Relaxed structures: Sb4SeTe5

Films of Sb4SeTe5 with (100) faces were cut to different thicknesses. Each has the bulk's composition, and bare surfaces. Indices refer to the conventional cell of the ordered crystal (Imm2). The in-plane lattice was held at the bulk's, and all atoms relaxed.

The (100) surface of Sb4SeTe5 (Imm2), 4.3 Å film, relaxed in r2SCAN:
20
Lattice="6.2559 0 0 0 22.6096 0 0 0 15.164" pbc="T T F"
Te 3.128 8.28 5.686
Sb 0 8.817 6.161
Te 0 21.891 6.28
Sb 0 4.788 6.648
Sb 0 13.623 6.63
Te 3.128 4.343 6.689
Te 3.128 14.031 6.743
Sb 0 19.174 6.76
Se 3.128 18.458 7.02
Te 3.128 22.253 7.065
Se 0 7.153 8.144
Te 0 10.948 8.099
Te 0 2.727 8.421
Sb 3.128 7.869 8.404
Sb 3.128 2.318 8.534
Te 0 15.648 8.475
Sb 3.128 16.093 8.516
Te 3.128 10.586 8.884
Sb 3.128 20.121 9.003
Te 0 19.584 9.478

The (100) surface of Sb4SeTe5 (Imm2), 4.3 Å film, relaxed in PBEsol:
20
Lattice="6.1723 0 0 0 22.2246 0 0 0 15.164" pbc="T T F"
Te 3.086 7.783 5.537
Sb 0 8.279 5.904
Sb 0 13.445 6.508
Te 3.086 13.716 6.73
Te 3.086 4.442 6.806
Sb 0 4.872 6.848
Se 3.086 18.377 6.889
Sb 0 18.847 6.883
Te 0 21.697 6.861
Te 3.086 21.89 7.436
Te 0 10.778 7.728
Se 0 7.265 8.275
Sb 3.086 7.734 8.281
Te 3.086 10.585 8.303
Sb 3.086 15.984 8.316
Te 0 2.603 8.434
Te 0 15.554 8.358
Sb 3.086 2.333 8.656
Sb 3.086 19.391 9.26
Te 0 18.895 9.627

The (100) surface of Sb4SeTe5 (Imm2), 6.5 Å film, relaxed in r2SCAN:
30
Lattice="6.2559 0 0 0 22.6096 0 0 0 17.328" pbc="T T F"
Sb 0 4.752 5.836
Sb 0 7.659 6.239
Te 3.128 4.525 6.336
Te 3.128 8.442 6.384
Te 3.128 0.477 6.498
Te 0 0.998 6.48
Te 3.128 12.822 6.679
Se 3.128 18.315 6.806
Sb 0 12.982 7.227
Sb 0 18.616 7.225
Sb 3.128 2.67 8.664
Te 0 3.059 8.664
Se 0 6.538 8.664
Sb 3.128 6.535 8.664
Te 0 10.416 8.664
Te 3.128 10.706 8.664
Te 0 15.878 8.664
Sb 3.128 16.536 8.664
Te 0 21.239 8.664
Sb 3.128 21.174 8.664
Sb 0 12.982 10.101
Sb 0 18.616 10.103
Se 3.128 18.315 10.522
Te 3.128 12.822 10.649
Te 3.128 0.477 10.83
Te 0 0.998 10.848
Te 3.128 8.442 10.944
Te 3.128 4.525 10.992
Sb 0 7.659 11.089
Sb 0 4.752 11.492

The (100) surface of Sb4SeTe5 (Imm2), 6.5 Å film, relaxed in PBEsol:
30
Lattice="6.1723 0 0 0 22.2246 0 0 0 17.328" pbc="T T F"
Sb 0 4.626 5.89
Te 3.086 4.439 6.341
Sb 0 7.575 6.294
Te 3.086 8.328 6.423
Te 3.086 0.451 6.502
Te 0 1.006 6.471
Te 3.086 12.692 6.723
Se 3.086 18.057 6.838
Sb 0 12.769 7.228
Sb 0 18.316 7.233
Sb 3.086 2.54 8.664
Te 0 3.038 8.664
Se 0 6.365 8.664
Sb 3.086 6.369 8.664
Te 0 10.18 8.664
Te 3.086 10.513 8.664
Te 0 15.587 8.664
Sb 3.086 16.203 8.664
Sb 3.086 20.665 8.664
Te 0 20.941 8.664
Sb 0 12.769 10.1
Sb 0 18.316 10.095
Se 3.086 18.057 10.49
Te 3.086 12.692 10.605
Te 3.086 0.451 10.826
Te 0 1.006 10.857
Te 3.086 8.328 10.905
Te 3.086 4.439 10.988
Sb 0 7.575 11.034
Sb 0 4.626 11.438

The (100) surface of Sb4SeTe5 (Imm2), 8.7 Å film, relaxed in r2SCAN:
40
Lattice="6.2559 0 0 0 22.6096 0 0 0 19.4921" pbc="T T F"
Sb 0 7.555 5.945
Sb 0 13.775 6.075
Te 3.128 13.986 6.08
Te 0 22.327 6.132
Te 3.128 8.051 6.182
Sb 0 4.722 6.624
Te 3.128 11.148 6.597
Te 3.128 4.2 6.779
Sb 0 19.591 6.783
Te 3.128 0.122 6.872
Se 3.128 19.05 6.936
Te 0 11.246 7.152
Te 0 15.76 8.243
Se 0 6.533 8.531
Sb 3.128 15.638 8.526
Sb 3.128 6.598 8.662
Sb 3.128 2.316 8.947
Sb 3.128 20.705 8.866
Te 0 2.211 9.161
Te 0 20.564 9.4
Te 3.128 9.259 10.092
Te 3.128 13.516 10.331
Sb 0 13.621 10.545
Sb 0 9.4 10.626
Sb 0 17.903 10.83
Sb 0 4.333 10.966
Se 3.128 17.838 10.961
Te 3.128 4.455 11.25
Te 3.128 22.551 12.34
Se 0 7.745 12.556
Te 0 11.427 12.62
Sb 3.128 8.286 12.709
Te 0 15.505 12.713
Sb 3.128 16.027 12.868
Te 0 22.453 12.895
Te 0 19.355 13.31
Sb 3.128 2.47 13.417
Te 0 2.681 13.412
Te 3.128 11.022 13.36
Sb 3.128 18.859 13.547
